Relaxed structures from a DFT study of interstitial F in AlSb (F-43m)

They can include metastable forms and reference structures, such as a clean host or a free molecule. Learned potentials proposed many of the starting structures, and made any amorphous part.

A periodic cell (Al64FSb64, charge +1), relaxed in r2SCAN+rVV10:
129
Lattice="-12.3163 0 12.3163 0 12.3163 12.3163 -12.3163 12.3163 0" pbc="T T T"
Al -6.168 9.267 3.097
Al -9.239 12.307 3.089
Sb -4.175 4.252 4.178
Sb -7.735 7.733 4.618
Sb -10.778 10.752 4.611
Sb -13.772 13.75 4.586
F -5.624 5.026 5.607
Al -9.25 3.112 6.175
Al -12.335 6.165 6.175
Al -9.266 9.248 6.182
Al -12.281 12.255 6.19
Al -6.177 12.324 6.176
Al -15.248 15.277 6.168
Al -9.24 15.387 6.167
Al -6.429 6.335 6.429
Sb -10.816 7.717 7.72
Sb -4.612 7.724 7.731
Sb -13.886 10.782 7.714
Sb -7.712 10.778 7.712
Sb -10.781 13.849 7.705
Sb -16.959 13.898 7.672
Sb -13.848 16.942 7.696
Sb -7.858 4.638 7.858
Al -9.24 0.001 9.238
Al -6.174 3.112 9.249
Al -18.478 9.248 9.235
Al -3.091 12.307 9.236
Al -15.418 12.353 9.23
Al -12.319 15.389 9.245
Al -6.17 15.387 9.24
Al -15.412 18.454 9.249
Al -9.241 18.472 9.238
Al -12.322 21.546 9.244
Al -6.181 9.241 9.259
Al -12.346 9.255 9.26
Al -9.254 12.312 9.254
Al -9.358 6.206 9.357
Sb -10.844 4.598 10.846
Sb -13.881 7.704 10.79
Sb -7.722 7.716 10.814
Sb -4.611 10.747 10.769
Sb -16.953 10.809 10.764
Sb -10.797 10.785 10.797
Sb -7.707 13.848 10.782
Sb -20.013 13.858 10.767
Sb -13.873 13.869 10.785
Sb -16.95 16.941 10.801
Sb -10.778 16.933 10.778
Sb -13.857 19.992 10.773
Al -6.177 6.165 12.334
Al -15.406 9.28 12.304
Al -9.262 9.254 12.346
Al -6.19 12.249 12.277
Al -18.488 12.327 12.323
Al -12.331 12.333 12.33
Al -21.546 15.389 12.32
Al -15.407 15.399 12.333
Al -9.245 15.39 12.321
Al -12.323 18.458 12.322
Al -15.398 21.522 12.314
Al -9.245 21.547 12.321
Al -12.313 24.614 12.312
Al -12.353 6.178 12.35
Sb -16.973 7.745 13.824
Sb -4.586 13.746 13.766
Sb -23.08 13.835 13.843
Sb -13.838 23.05 13.84
Sb -13.871 4.562 13.869
Sb -10.793 7.703 13.881
Sb -20.026 10.779 13.854
Sb -13.871 10.797 13.869
Sb -7.716 10.78 13.884
Sb -16.951 13.864 13.865
Sb -10.785 13.869 13.871
Sb -20.024 16.935 13.866
Sb -13.869 16.937 13.869
Sb -7.694 16.945 13.85
Sb -16.945 20.011 13.868
Sb -10.773 19.993 13.856
Al -6.163 15.276 15.246
Al -15.316 6.312 15.315
Al -12.305 9.281 15.405
Al -15.407 12.336 15.407
Al -9.229 12.355 15.417
Al -24.593 15.367 15.401
Al -18.484 15.4 15.406
Al -12.332 15.4 15.408
Al -21.554 18.48 15.403
Al -15.409 18.471 15.408
Al -9.248 18.459 15.414
Al -18.485 21.548 15.403
Al -12.315 21.521 15.399
Al -15.38 24.573 15.379
Sb -16.948 10.801 16.946
Sb -20.022 13.855 16.939
Sb -23.086 16.932 16.938
Sb -16.946 16.936 16.946
Sb -10.799 16.942 16.95
Sb -20.019 20.017 16.947
Sb -13.871 20.011 16.944
Sb -16.939 23.084 16.938
Sb -13.824 7.744 16.972
Sb -10.763 10.809 16.951
Sb -13.864 13.863 16.95
Sb -7.672 13.901 16.959
Al -9.238 9.248 18.479
Al -15.413 9.267 18.482
Al -12.323 12.325 18.487
Al -6.155 12.313 18.47
Al -15.406 15.399 18.483
Al -24.613 18.474 18.479
Al -18.484 18.473 18.482
Al -15.405 21.548 18.484
Sb -13.855 10.777 20.024
Sb -16.942 13.857 20.021
Sb -10.771 13.857 20.013
Sb -20.02 16.932 20.017
Sb -13.867 16.935 20.023
Sb -23.088 20.022 20.021
Sb -16.948 20.016 20.018
Sb -20.015 23.105 20.014
Al -12.32 15.391 21.546
Al -15.405 18.479 21.554
Sb -13.843 13.834 23.077
Sb -16.942 16.932 23.085
Sb -20.023 20.024 23.084
Sb -23.09 23.086 23.088
Al -15.402 15.366 24.591
Al -18.482 18.477 24.61

A periodic cell (Al27FSb27, charge +1), relaxed in r2SCAN+rVV10:
55
Lattice="9.2372 0 -9.2372 0 9.2372 -9.2372 9.2372 9.2372 0" pbc="T T T"
Al 12.324 12.336 -18.456
Sb 16.937 16.945 -16.963
Sb 10.777 10.79 -16.946
Sb 13.867 13.869 -16.918
Al 15.391 12.371 -15.333
Al 12.36 15.366 -15.322
Sb 10.807 7.672 -13.91
Sb 7.638 10.818 -13.915
Sb 13.884 10.757 -13.855
Sb 16.989 13.907 -13.855
Sb 13.886 16.98 -13.851
Sb 10.771 13.851 -13.844
Al 9.183 9.209 -12.503
Al 12.61 12.58 -12.455
Al 9.251 3.105 -12.306
Al 12.307 6.151 -12.312
Al 6.306 6.311 -12.337
Al 15.411 9.244 -12.278
Al 3.093 9.253 -12.308
Al 9.255 15.394 -12.29
F 11.805 11.759 -11.105
Sb 10.782 4.636 -10.756
Sb 13.841 7.696 -10.782
Sb 4.614 10.795 -10.76
Sb 16.948 10.802 -10.776
Sb 7.68 13.857 -10.791
Sb 14.04 14.05 -10.782
Sb 10.785 16.956 -10.782
Sb 7.788 7.805 -10.682
Sb 10.334 10.34 -10.418
Al 6.166 3.105 -9.267
Al 3.099 6.18 -9.267
Al 9.256 6.146 -9.192
Al 15.389 6.161 -9.241
Al 6.13 9.275 -9.195
Al 12.329 9.079 -9.099
Al 9.089 12.333 -9.129
Sb 10.809 13.831 -7.752
Sb 7.686 4.621 -7.684
Sb 4.614 7.696 -7.685
Sb 13.823 10.813 -7.743
Sb 10.757 7.624 -7.563
Sb 7.64 10.759 -7.577
Al 9.254 3.089 -6.169
Al 15.371 9.249 -6.226
Al 3.082 9.262 -6.179
Al 12.305 12.311 -6.154
Al 9.26 15.388 -6.229
Al 6.157 6.163 -6.145
Al 9.232 9.225 -6.076
Sb 4.604 4.625 -4.625
Sb 7.684 7.677 -4.573
Sb 10.783 10.793 -4.594
Al 6.131 3.086 -3.076
Al 0.004 0.013 -0.011

A periodic cell (Al64FSb64, charge +1), relaxed in r2SCAN+rVV10:
129
Lattice="-12.3163 0 12.3163 0 12.3163 12.3163 -12.3163 12.3163 0" pbc="T T T"
Al -9.236 9.244 0.007
Al -12.314 12.32 0.007
Al -6.145 3.08 3.09
Al -3.059 6.128 3.118
Al -9.234 6.172 3.09
Al -12.312 9.244 3.084
Al -6.191 9.26 3.115
Al -15.387 12.32 3.084
Al -9.241 12.325 3.094
Al -12.309 15.393 3.094
Sb -4.619 4.613 4.644
Sb -7.703 7.699 4.644
Sb -10.773 10.782 4.628
Sb -13.851 13.861 4.628
Al -6.149 0.005 6.155
Al -9.237 3.079 6.159
Al -12.309 6.165 6.154
Al -6.159 6.157 6.178
Al -3.091 9.218 6.227
Al -9.238 9.251 6.173
Al -12.305 12.326 6.161
Al -6.199 12.352 6.236
Al -15.381 15.395 6.174
Al -9.226 15.4 6.172
Al -12.278 18.424 6.239
Sb -7.703 4.617 7.707
Sb -10.771 7.7 7.702
Sb -4.633 7.679 7.746
Sb -13.854 10.78 7.681
Sb -7.706 10.772 7.738
Sb -16.933 13.862 7.703
Sb -10.768 13.861 7.709
Sb -13.855 16.919 7.74
Al -9.239 6.158 9.246
Al -12.312 9.254 9.212
Al -15.38 12.318 9.215
Al -9.216 12.341 9.248
Al -3.079 12.32 9.25
Al -18.476 15.394 9.243
Al -6.165 9.232 9.276
Al -12.293 15.404 9.251
Al -15.393 18.461 9.274
Al -12.312 21.553 9.251
Sb -13.825 7.667 10.73
Sb -16.978 10.81 10.728
Sb -10.784 4.612 10.77
Sb -7.708 7.687 10.803
Sb -10.748 10.765 10.762
Sb -4.614 10.781 10.788
Sb -20.028 13.856 10.767
Sb -13.858 13.87 10.768
Sb -7.656 13.883 10.769
Sb -16.94 16.918 10.799
Sb -10.754 16.968 10.771
Sb -13.852 20.018 10.788
Al -15.464 9.177 12.145
Al -12.036 12.58 12.17
Al -15.387 3.082 12.324
Al -9.245 3.076 12.315
Al -12.318 6.139 12.319
Al -18.414 6.219 12.31
Al -9.227 9.243 12.341
Al -18.503 12.319 12.317
Al -6.142 12.331 12.32
Al -15.383 15.397 12.336
Al -9.1 15.529 12.281
Al -18.474 18.466 12.333
Al -12.301 18.487 12.32
Al -15.389 21.558 12.325
F -12.842 11.748 13.505
Sb -16.947 13.847 13.847
Sb -10.606 14.023 13.843
Sb -13.849 4.617 13.869
Sb -16.891 7.745 13.927
Sb -10.787 7.688 13.853
Sb -20.021 10.785 13.867
Sb -7.682 10.787 13.856
Sb -23.091 13.86 13.864
Sb -4.608 13.866 13.865
Sb -20.023 16.926 13.859
Sb -13.846 16.947 13.853
Sb -7.607 17.025 13.882
Sb -16.931 20.016 13.857
Sb -10.768 20.023 13.865
Sb -13.851 23.098 13.862
Sb -14.295 10.329 14.217
Al -9.222 12.333 15.371
Al -18.481 15.393 15.4
Al -12.294 15.411 15.367
Al -21.555 18.466 15.402
Al -15.392 18.478 15.393
Al -18.468 21.554 15.395
Al -12.313 9.082 15.523
Al -15.546 12.318 15.51
Sb -10.805 10.797 16.896
Sb -13.832 13.826 16.887
Sb -20.012 13.858 16.949
Sb -7.696 13.858 16.938
Sb -16.931 16.933 16.922
Sb -10.773 16.937 16.936
Sb -20.015 20.017 16.923
Sb -13.851 20.016 16.931
Sb -16.933 23.098 16.931
Sb -23.087 16.931 16.951
Sb -13.877 7.61 17.06
Sb -17.015 10.751 17.055
Al -9.25 9.247 18.437
Al -15.379 15.381 18.432
Al -12.327 12.307 18.478
Al -18.473 18.473 18.46
Al -15.395 21.553 18.46
Sb -13.853 10.779 20.032
Sb -16.906 13.879 20.018
Sb -10.783 13.853 20.004
Sb -20.001 16.947 20.016
Sb -13.846 16.919 19.982
Sb -23.073 20.038 20.022
Sb -16.934 20.016 19.996
Sb -20.033 23.104 19.984
Al -9.248 12.311 21.545
Al -18.441 15.425 21.549
Al -12.323 15.388 21.546
Al -15.392 18.457 21.508
Al -18.495 21.554 21.508
Al -21.526 18.499 21.552
Sb -13.853 13.86 23.099
Sb -16.905 16.96 23.103
Sb -19.993 20.04 23.102
Sb -23.092 23.097 23.1

A periodic cell (Al27FSb27, charge +1), relaxed in r2SCAN+rVV10:
55
Lattice="9.2372 0 -9.2372 0 9.2372 -9.2372 9.2372 9.2372 0" pbc="T T T"
Al 12.292 12.285 -18.457
Al 18.433 18.442 -18.459
Sb 10.748 10.744 -16.935
Sb 16.86 16.918 -16.941
Sb 13.829 13.756 -16.847
Al 18.447 15.402 -15.425
Al 12.343 15.124 -15.12
Sb 14.008 10.706 -13.967
Sb 7.499 10.753 -13.965
Sb 10.766 7.708 -13.902
Sb 16.964 13.854 -13.853
Sb 13.835 16.864 -13.778
Sb 10.606 13.586 -13.597
Al 9.169 9.309 -12.517
Al 12.242 6.138 -12.326
Al 6.311 6.235 -12.277
Al 15.4 9.201 -12.271
Al 12.758 12.349 -12.34
Al 12.294 18.452 -12.29
Sb 10.544 11.334 -11.371
Sb 10.759 4.592 -10.754
Sb 13.735 7.722 -10.792
Sb 4.599 10.765 -10.768
Sb 16.93 10.763 -10.767
Sb 7.479 13.948 -10.772
Sb 10.746 16.921 -10.763
Sb 7.847 7.793 -10.747
Sb 14.001 13.978 -10.701
F 10.831 9.666 -9.702
Al 9.178 12.512 -9.351
Al 6.203 9.269 -9.26
Al 9.263 6.134 -9.189
Al 3.083 6.196 -9.224
Al 15.212 6.198 -9.175
Al 15.397 12.265 -9.207
Al 12.263 8.968 -8.987
Sb 7.868 10.754 -7.803
Sb 7.668 4.611 -7.682
Sb 4.663 7.725 -7.72
Sb 13.745 10.766 -7.746
Sb 10.767 13.882 -7.726
Sb 10.802 7.409 -7.414
Al 9.154 2.995 -6.182
Al 3.088 9.227 -6.189
Al 15.233 9.168 -6.223
Al 6.325 12.267 -6.236
Al 12.252 12.301 -6.17
Al 6.123 6.146 -6.149
Al 9.269 9.183 -6.14
Sb 4.541 4.627 -4.649
Sb 7.667 7.686 -4.617
Sb 10.768 10.752 -4.603
Al 6.069 3.079 -3.11
Al 9.236 12.297 -3.072
Al 9.141 6.166 -3.005

A periodic cell (Al27FSb27, charge +1), relaxed in HSE06:
55
Lattice="9.2372 0 -9.2372 0 9.2372 -9.2372 9.2372 9.2372 0" pbc="T T T"
Sb 13.815 13.786 -16.904
Sb 16.827 16.77 -16.926
Sb 10.212 10.533 -16.403
Al 15.378 12.274 -15.364
Al 18.438 15.328 -15.362
Al 12.231 9.191 -15.206
Sb 7.867 10.635 -14.029
Sb 10.758 7.546 -13.759
Sb 13.816 10.787 -13.793
Sb 16.904 13.808 -13.811
Sb 13.839 16.922 -13.83
Sb 10.807 13.971 -13.729
Al 9.286 9.175 -12.272
Al 15.351 9.221 -12.27
Al 18.461 12.278 -12.287
Al 15.384 15.383 -12.298
Al 12.301 12.326 -12.249
Sb 4.846 10.794 -11.002
Sb 7.682 7.691 -10.764
Sb 7.737 13.845 -10.8
Sb 10.759 4.568 -10.738
Sb 13.829 7.652 -10.748
Sb 10.773 10.761 -10.746
Sb 16.875 10.79 -10.741
Sb 13.818 13.907 -10.734
Sb 10.779 17.052 -10.683
Al 6.093 15.273 -9.265
Al 3.04 6.198 -9.188
Al 9.248 6.179 -9.236
Al 12.307 9.209 -9.217
Al 18.271 9.16 -9.179
Al 6.165 9.277 -9.25
Al 9.239 12.308 -9.222
Al 15.34 12.328 -9.215
F 2.551 10.939 -8.834
Sb 7.576 4.753 -7.734
Sb 10.761 7.701 -7.67
Sb 4.517 7.84 -7.7
Sb 7.695 10.782 -7.683
Sb 13.838 10.762 -7.686
Sb 10.767 13.851 -7.681
Al 12.311 6.165 -6.156
Al 6.071 6.3 -6.162
Al 15.352 9.162 -6.201
Al 12.312 12.31 -6.151
Al 9.171 3.447 -6.101
Al 9.224 9.247 -6.136
Sb 4.651 4.62 -4.659
Sb 7.673 7.739 -4.59
Sb 10.771 10.784 -4.61
Al 6.36 3.116 -3.281
Al 3.09 0.037 -3.076
Al 3.103 6.055 -3.027
Al 9.234 6.28 -2.994
Al 3.324 3.11 -0.242

A periodic cell (Al27FSb27, net moment 1 μB), relaxed in HSE06:
55
Lattice="9.2372 0 -9.2372 0 9.2372 -9.2372 9.2372 9.2372 0" pbc="T T T"
Al 15.314 15.307 -18.449
Al 18.358 18.388 -18.419
Sb 13.785 13.779 -16.903
Sb 16.83 16.821 -16.922
Sb 10.199 10.302 -16.312
Al 15.374 12.284 -15.369
Al 18.445 15.374 -15.367
Al 15.39 18.462 -15.395
Al 12.315 9.16 -15.279
Sb 7.715 10.792 -13.888
Sb 13.847 16.936 -13.851
Sb 10.771 7.61 -13.783
Sb 13.838 10.765 -13.803
Sb 16.908 13.829 -13.83
Sb 10.781 13.92 -13.787
Al 12.306 6.106 -12.269
Al 6.148 6.16 -12.305
Al 9.242 9.238 -12.33
Al 15.377 9.221 -12.266
Al 12.302 12.321 -12.285
Al 18.451 12.292 -12.293
Sb 4.787 10.803 -10.934
Sb 10.74 4.604 -10.754
Sb 7.702 7.708 -10.784
Sb 10.763 10.775 -10.766
Sb 7.709 13.885 -10.761
Sb 13.84 13.876 -10.756
Sb 13.83 7.67 -10.743
Sb 16.914 10.768 -10.73
Sb 10.791 17.007 -10.727
Al 6.179 9.273 -9.259
Al 6.136 3.088 -9.216
Al 3.066 6.179 -9.215
Al 9.234 6.186 -9.229
Al 12.307 9.241 -9.223
Al 9.238 12.327 -9.23
F 2.474 10.926 -8.921
Sb 7.648 4.691 -7.708
Sb 10.768 7.713 -7.678
Sb 4.599 7.77 -7.72
Sb 7.701 10.791 -7.687
Sb 13.846 10.78 -7.68
Sb 10.767 13.87 -7.683
Al 6.125 6.236 -6.164
Al 3.076 3.094 -6.15
Al 9.182 3.249 -6.101
Al 12.302 6.163 -6.149
Al 9.232 9.252 -6.137
Sb 4.62 4.654 -4.635
Sb 7.689 7.724 -4.593
Sb 10.777 10.793 -4.606
Al 6.248 3.151 -3.166
Al 3.099 0.031 -3.073
Al 9.246 6.231 -3.019
Al 3.254 3.114 -0.238

A periodic cell (Al27FSb27, charge -1), relaxed in HSE06:
55
Lattice="9.2372 0 -9.2372 0 9.2372 -9.2372 9.2372 9.2372 0" pbc="T T T"
Sb 13.903 13.848 -16.958
Sb 10.773 10.81 -16.915
Sb 16.926 16.97 -16.919
Al 9.24 6.178 -15.391
Al 12.315 9.264 -15.369
Al 12.63 15.216 -15.058
Sb 16.961 13.846 -13.894
Sb 10.768 7.717 -13.841
Sb 7.726 10.819 -13.827
Sb 13.845 10.814 -13.84
Sb 10.726 13.85 -13.788
F 13.839 14.281 -13.836
Sb 13.844 17.244 -13.842
Al 15.038 15.199 -12.639
Al 9.225 3.123 -12.302
Al 12.307 6.167 -12.3
Al 9.15 9.162 -12.27
Al 15.375 9.265 -12.31
Al 12.248 12.277 -12.249
Sb 7.54 7.531 -10.907
Sb 10.758 4.654 -10.751
Sb 13.848 7.718 -10.764
Sb 16.921 10.81 -10.769
Sb 10.769 16.97 -10.764
Sb 10.73 10.684 -10.734
Sb 4.626 10.82 -10.723
Sb 13.784 13.844 -10.72
Sb 7.702 13.864 -10.748
Al 6.179 9.163 -9.295
Al 9.229 0.032 -9.223
Al 6.147 3.119 -9.228
Al 12.308 3.123 -9.218
Al 3.053 6.179 -9.205
Al 15.399 6.18 -9.237
Al 9.221 6.262 -9.227
Al 12.271 9.168 -9.155
Al 9.225 12.275 -9.222
Sb 7.697 4.651 -7.695
Sb 4.605 7.719 -7.679
Sb 7.715 10.684 -7.716
Sb 13.829 10.817 -7.724
Sb 10.749 13.862 -7.696
Sb 10.899 7.54 -7.551
Al 6.189 0.127 -6.186
Al 9.295 9.166 -6.177
Al 6.201 12.275 -6.197
Al 3.065 3.096 -6.149
Al 9.232 3.122 -6.144
Al 6.151 6.168 -6.147
Sb 4.61 4.63 -4.606
Sb 7.683 7.72 -4.603
Sb 10.725 10.818 -4.622
Al 6.154 3.098 -3.061
Al 9.212 6.181 -3.052
Al 3.027 0.131 -3.024

A periodic cell (Al27FSb27, charge +1), relaxed in DD-RSH-CAM:
55
Lattice="9.2372 0 -9.2372 0 9.2372 -9.2372 9.2372 9.2372 0" pbc="T T T"
Sb 13.807 13.797 -16.918
Sb 16.822 16.786 -16.906
Sb 10.265 10.532 -16.421
Al 15.375 12.291 -15.378
Al 18.442 15.336 -15.358
Al 12.251 9.165 -15.201
Sb 7.857 10.659 -14.014
Sb 13.827 10.785 -13.808
Sb 16.897 13.818 -13.815
Sb 13.838 16.934 -13.825
Sb 10.761 7.548 -13.747
Sb 10.816 13.974 -13.736
Al 6.143 6.152 -12.296
Al 9.27 9.176 -12.272
Al 15.37 9.223 -12.289
Al 12.299 12.312 -12.267
Al 18.458 12.286 -12.295
Sb 4.824 10.783 -10.98
Sb 7.677 7.691 -10.752
Sb 13.842 7.665 -10.76
Sb 10.766 10.764 -10.755
Sb 7.736 13.854 -10.798
Sb 10.754 4.575 -10.746
Sb 16.887 10.787 -10.744
Sb 13.815 13.896 -10.748
Sb 10.77 17.048 -10.672
Al 6.095 15.288 -9.262
Al 3.036 6.179 -9.199
Al 9.248 6.176 -9.229
Al 12.304 9.209 -9.232
Al 18.274 9.168 -9.16
Al 6.156 9.27 -9.235
Al 9.234 12.309 -9.225
Al 15.339 12.319 -9.229
F 2.535 10.997 -8.767
Sb 7.585 4.728 -7.742
Sb 10.765 7.704 -7.674
Sb 4.516 7.814 -7.702
Sb 7.691 10.786 -7.684
Sb 13.831 10.763 -7.698
Sb 10.762 13.848 -7.677
Al 12.322 6.174 -6.16
Al 6.077 6.272 -6.174
Al 15.346 9.185 -6.188
Al 12.31 12.306 -6.154
Al 9.178 3.429 -6.095
Al 9.226 9.249 -6.143
Sb 4.655 4.607 -4.658
Sb 7.68 7.723 -4.608
Sb 10.769 10.784 -4.609
Al 6.349 3.105 -3.257
Al 3.076 0.03 -3.066
Al 3.121 6.05 -3.025
Al 9.242 6.278 -2.998
Al 3.298 3.103 -0.243

A periodic cell (Al27FSb27, net moment 1 μB), relaxed in DD-RSH-CAM:
55
Lattice="9.2372 0 -9.2372 0 9.2372 -9.2372 9.2372 9.2372 0" pbc="T T T"
Al 15.319 15.315 -18.454
Al 18.359 18.375 -18.44
Sb 13.794 13.797 -16.901
Sb 16.833 16.833 -16.924
Sb 10.222 10.278 -16.342
Al 15.378 12.29 -15.374
Al 18.446 15.377 -15.373
Al 15.388 18.463 -15.393
Al 12.329 9.151 -15.278
Sb 7.709 10.787 -13.874
Sb 10.765 7.623 -13.789
Sb 13.839 10.774 -13.81
Sb 16.911 13.837 -13.832
Sb 10.779 13.907 -13.799
Sb 13.849 16.933 -13.85
Al 12.307 6.117 -12.277
Al 6.147 6.158 -12.301
Al 9.24 9.236 -12.319
Al 15.378 9.23 -12.272
Al 12.302 12.322 -12.284
Al 18.453 12.293 -12.297
Sb 4.766 10.806 -10.911
Sb 10.739 4.618 -10.769
Sb 7.7 7.703 -10.776
Sb 10.763 10.778 -10.76
Sb 7.709 13.886 -10.765
Sb 13.839 13.875 -10.75
Sb 13.835 7.68 -10.749
Sb 16.916 10.772 -10.733
Sb 10.792 16.99 -10.742
Al 6.174 9.267 -9.255
Al 6.136 3.084 -9.214
Al 3.064 6.176 -9.212
Al 9.237 6.178 -9.226
Al 12.305 9.238 -9.222
Al 9.234 12.328 -9.227
F 2.452 11.009 -8.899
Sb 7.664 4.673 -7.705
Sb 10.765 7.711 -7.678
Sb 4.61 7.753 -7.714
Sb 7.699 10.788 -7.687
Sb 13.842 10.779 -7.679
Sb 10.767 13.867 -7.68
Al 6.138 6.22 -6.165
Al 3.077 3.093 -6.144
Al 9.183 3.21 -6.096
Al 12.3 6.163 -6.149
Al 9.23 9.251 -6.137
Sb 4.622 4.658 -4.633
Sb 7.687 7.726 -4.594
Sb 10.777 10.79 -4.605
Al 6.235 3.142 -3.155
Al 3.1 0.027 -3.073
Al 9.244 6.219 -3.034
Al 3.236 3.136 -0.22

A periodic cell (Al27FSb27, charge -1), relaxed in DD-RSH-CAM:
55
Lattice="9.2372 0 -9.2372 0 9.2372 -9.2372 9.2372 9.2372 0" pbc="T T T"
Sb 13.903 13.849 -16.958
Sb 10.773 10.809 -16.915
Sb 16.926 16.969 -16.919
Al 9.241 6.178 -15.391
Al 12.316 9.265 -15.368
Al 12.634 15.213 -15.055
Sb 16.96 13.847 -13.894
Sb 10.768 7.719 -13.84
Sb 7.728 10.819 -13.826
Sb 13.845 10.818 -13.84
Sb 10.727 13.851 -13.788
F 13.839 14.282 -13.836
Sb 13.844 17.247 -13.842
Al 15.034 15.196 -12.643
Al 9.225 3.124 -12.301
Al 12.306 6.167 -12.3
Al 9.148 9.159 -12.267
Al 15.374 9.266 -12.311
Al 12.247 12.277 -12.249
Sb 7.534 7.523 -10.912
Sb 13.847 7.72 -10.764
Sb 16.921 10.81 -10.769
Sb 10.769 16.969 -10.764
Sb 10.756 4.656 -10.749
Sb 10.73 10.682 -10.735
Sb 4.627 10.82 -10.721
Sb 13.784 13.845 -10.72
Sb 7.703 13.864 -10.747
Al 6.181 9.16 -9.297
Al 9.229 0.032 -9.223
Al 6.148 3.12 -9.229
Al 12.307 3.124 -9.217
Al 3.053 6.18 -9.204
Al 15.399 6.181 -9.238
Al 9.221 6.268 -9.227
Al 12.269 9.165 -9.153
Al 9.225 12.273 -9.222
Sb 7.699 4.653 -7.697
Sb 4.606 7.72 -7.679
Sb 7.715 10.683 -7.715
Sb 13.828 10.817 -7.726
Sb 10.749 13.862 -7.696
Sb 10.904 7.532 -7.546
Al 6.191 0.129 -6.187
Al 9.298 9.163 -6.18
Al 6.202 12.275 -6.197
Al 3.065 3.096 -6.149
Al 9.232 3.122 -6.145
Al 6.151 6.168 -6.147
Sb 4.61 4.631 -4.606
Sb 7.683 7.722 -4.604
Sb 10.723 10.818 -4.623
Al 6.154 3.097 -3.061
Al 9.211 6.182 -3.052
Al 3.026 0.133 -3.022
